Relaxed structures: TiS2

In a sheet of TiS2, every S atom was replaced by Cl or Se. Each began in the structure of TiS2, and the atoms and the in-plane lattice relaxed within its symmetry.

A sheet of TiCl2, unstable to distortion according to a learned potential, relaxed in PBE (GPAW):
3
Lattice="3.2801 0 0 -1.64 2.8406 0 0 0 15.8338" pbc="T T F"
Cl 0 1.894 6.311
Ti 0 0 7.917
Cl 1.64 0.947 9.523

A sheet of TiCl2, unstable to distortion according to a learned potential, relaxed in LDA (Quantum ESPRESSO):
3
Lattice="3.1702 0 0 -1.5851 2.7455 0 0 0 15.8338" pbc="T T F"
Cl 0 1.83 6.334
Ti 0 0 7.917
Cl 1.585 0.915 9.5

A sheet of TiCl2, unstable to distortion according to a learned potential, relaxed in r2SCAN (VASP):
3
Lattice="3.2918 0 0 -1.6459 2.8508 0 0 0 15.8338" pbc="T T F"
Cl 0 1.901 6.333
Ti 0 0 7.917
Cl 1.646 0.95 9.501

A sheet of TiCl2, held on the lattice of TiS2, relaxed in PBE (GPAW):
3
Lattice="3.4126 0 0 -1.7063 2.9554 0 0 0 15.8603" pbc="T T F"
Cl 0 1.97 6.393
Ti 0 0 7.93
Cl 1.706 0.985 9.468

A sheet of TiCl2, held on the lattice of TiS2, relaxed in LDA (Quantum ESPRESSO):
3
Lattice="3.3193 0 0 -1.6597 2.8746 0 0 0 15.8603" pbc="T T F"
Cl 0 1.916 6.424
Ti 0 0 7.93
Cl 1.66 0.958 9.436

A sheet of TiCl2, held on the lattice of TiS2, relaxed in r2SCAN (VASP):
3
Lattice="3.4225 0 0 -1.7113 2.964 0 0 0 15.8603" pbc="T T F"
Cl 0 1.976 6.421
Ti 0 0 7.93
Cl 1.711 0.988 9.439
